Relaxed structures: Zn2SnSiN4

In Zn2SnSiN4, every Zn atom was replaced by Mg or Cd. Each began in the structure of Zn2SnSiN4, and the atoms and the lattice relaxed within its symmetry.

Zn2SnSiN4 (Pc), relaxed in PBE (VASP):
{"group": "Pc", "cell": {"a": 5.314, "b": 6.604, "c": 5.555, "beta": 90.14}, "sites": [["N", "2a", 0.1097, 0.3698, 0.5749], ["N", "2a", 0.1637, 0.1173, 0.0838], ["N", "2a", 0.6006, 0.0901, 0.3898], ["N", "2a", 0.6033, 0.3448, 0.9521], ["Si", "2a", 0.4939, 0.114, 0.0815], ["Sn", "2a", 0.9947, 0.3618, 0.9254], ["Zn", "2a", 0.4938, 0.3654, 0.5815], ["Zn", "2a", 0.9923, 0.1151, 0.411]]}

Mg2SnSiN4 (Pc), relaxed in PBE (VASP):
{"group": "Pc", "cell": {"a": 5.286, "b": 6.772, "c": 5.587, "beta": 90.01}, "sites": [["Mg", "2a", 0.4996, 0.3618, 0.5793], ["Mg", "2a", 0.9994, 0.1147, 0.4118], ["N", "2a", 0.1018, 0.3714, 0.5774], ["N", "2a", 0.162, 0.121, 0.0803], ["N", "2a", 0.5975, 0.0851, 0.3855], ["N", "2a", 0.6018, 0.3432, 0.9576], ["Si", "2a", 0.4938, 0.1145, 0.0779], ["Sn", "2a", 0.9962, 0.3636, 0.9302]]}

Cd2SnSiN4 (Pc), held on the lattice of Zn2SnSiN4, relaxed in PBE (VASP):
{"group": "Pc", "cell": {"a": 5.314, "b": 6.604, "c": 5.555, "beta": 90.14}, "sites": [["Cd", "2a", 0.5063, 0.3541, 0.5769], ["Cd", "2a", 0.9804, 0.1079, 0.4113], ["N", "2a", 0.0987, 0.3763, 0.5896], ["N", "2a", 0.1774, 0.1379, 0.0755], ["N", "2a", 0.5805, 0.07, 0.3711], ["N", "2a", 0.6202, 0.3401, 0.9699], ["Si", "2a", 0.4931, 0.1182, 0.074], ["Sn", "2a", 0.9954, 0.3683, 0.9317]]}
